Relaxed structures: Co4NiGe

In Co4NiGe, every Ni atom was replaced by Ti, Sn or Pt. Each began in the structure of Co4NiGe, and the atoms and the lattice relaxed within its symmetry.

Co4NiGe (P-6m2), spin-polarized, unstable to distortion according to a learned potential, relaxed in PBEsol (GPAW):
{"group": "P-6m2", "cell": {"a": 3.957, "c": 4.854}, "sites": [["Co", "1a", 0, 0, 0], ["Co", "1f", "2/3", "1/3", 0.5], ["Co", "2h", "1/3", "2/3", 0.2603], ["Ge", "1e", "2/3", "1/3", 0], ["Ni", "1b", 0, 0, 0.5]]}

Co4TiGe (P-6m2), unstable to distortion according to a learned potential, relaxed in PBEsol (GPAW):
{"group": "P-6m2", "cell": {"a": 3.998, "c": 4.92}, "sites": [["Co", "1a", 0, 0, 0], ["Co", "1f", "2/3", "1/3", 0.5], ["Co", "2h", "1/3", "2/3", 0.2501], ["Ge", "1e", "2/3", "1/3", 0], ["Ti", "1b", 0, 0, 0.5]]}

Co4PtGe (P-6m2), spin-polarized, unstable to distortion according to a learned potential, relaxed in PBEsol (GPAW):
{"group": "P-6m2", "cell": {"a": 4.072, "c": 5.012}, "sites": [["Co", "1a", 0, 0, 0], ["Co", "1f", "2/3", "1/3", 0.5], ["Co", "2h", "1/3", "2/3", 0.2551], ["Ge", "1e", "2/3", "1/3", 0], ["Pt", "1b", 0, 0, 0.5]]}

Co4PtGe (P-6m2), held on the lattice of Co4NiGe, spin-polarized, relaxed in PBEsol (GPAW):
{"group": "P-6m2", "cell": {"a": 3.957, "c": 4.854}, "sites": [["Co", "1a", 0, 0, 0], ["Co", "1f", "2/3", "1/3", 0.5], ["Co", "2h", "1/3", "2/3", 0.2514], ["Ge", "1e", "2/3", "1/3", 0], ["Pt", "1b", 0, 0, 0.5]]}
